Ba2PtAgN (P4/mmm)

This crystal was built from Ba2NiAgN (P4/mmm) by replacing Ni by Pt.

We optimised the atoms and lattice with plane-wave r2SCAN in our DFT code, keeping the symmetry. For comparison we relaxed it with the hybrid HSE06 (our DFT code).

Computing times, on virtual CPUs of a shared AMD EPYC server
Method | k-points | One run
r2SCAN (our DFT code) | 6×6×10 | 49 s on 1 CPU
r2SCAN (our DFT code, second run) | 6×6×10 | 28 s on 1 CPU
HSE06 (our DFT code) | 5×5×8 | 48 s on 2 CPUs
One run is the wall time to compute the 5-atom cell from scratch, at fixed geometry with those k-points, plus any analysis of its bands, orbitals and charges, which differs between methods.

The plasma energy is the unscreened one, from the bands' slopes on the Fermi surface, which was sampled on a fine grid of its own, and not on the k-mesh. It is not the plasmon's energy, which is shifted by transitions between bands. Among metals that have been measured, Drude fits to optical data mostly come within 10% of such values for simple and noble metals. They are up to about 40% lower for transition metals and their compounds, and lower still for strongly correlated ones. The mean over directions is a root mean square. Spin-orbit coupling can matter with Pt: in tests on metals with 5d elements, it lowered the plasma energy by 5% typically and 17% at most. The product ρλ of resistivity and mean free path follows from the Fermi surface alone, which was sampled on a fine grid of its own, and not on the k-mesh. It assumes one mean free path λ for all electrons, and gives neither ρ nor λ by itself. The smaller it is, the less resistivity a thin film's or wire's surfaces add. As a guide to real films it is rough: among metals that have been measured, fits to resistivity against thickness match it for some, and are larger for most, at times tenfold. The mean over directions is a harmonic one, and can be far from the value in any one direction: here the values in the basal plane and along c differ by a factor of up to 1.9. Spin-orbit coupling can matter with Pt: in tests on W and Pt, it raised ρλ by 10 to 25%. HSE06 tends to make a metal's bands too wide and its moments too large, so a GGA is often nearer to measurement.

The crystal is tetragonal (P4/mmm). Its primitive cell in POSCAR format:
Ba2PtAgN
1.0
5.8037 0 0
0 5.8037 0
0 0 3.8346
N Pt Ag Ba
1 1 1 2
Direct
0 0 0.5
0 0 0
0.5 0.5 0
0 0.5 0.5
0.5 0 0.5

Property | r2SCAN | HSE06
Formation energy (eV/atom) | −0.567 | −0.470
Volume per atom (Å³) | 25.83 | 25.90
Drude plasma energy (mean over directions), in eV | 3.74 | n/a
Resistivity times mean free path, ρλ (mean over directions), in 10⁻¹⁶ Ω m² | 22.6 | n/a

It has no band gap in r2SCAN. It has none in HSE06 either. The machine-learned potential SevenNet-0 disagrees on the volume per atom, giving 28.40 Å³.

At 0 K, PBEsol in our DFT code finds an imaginary vibration in a supercell of 80 atoms, which may only come from too few k-points, though SOGGA in the program VASP finds no imaginary vibration at the zone centre.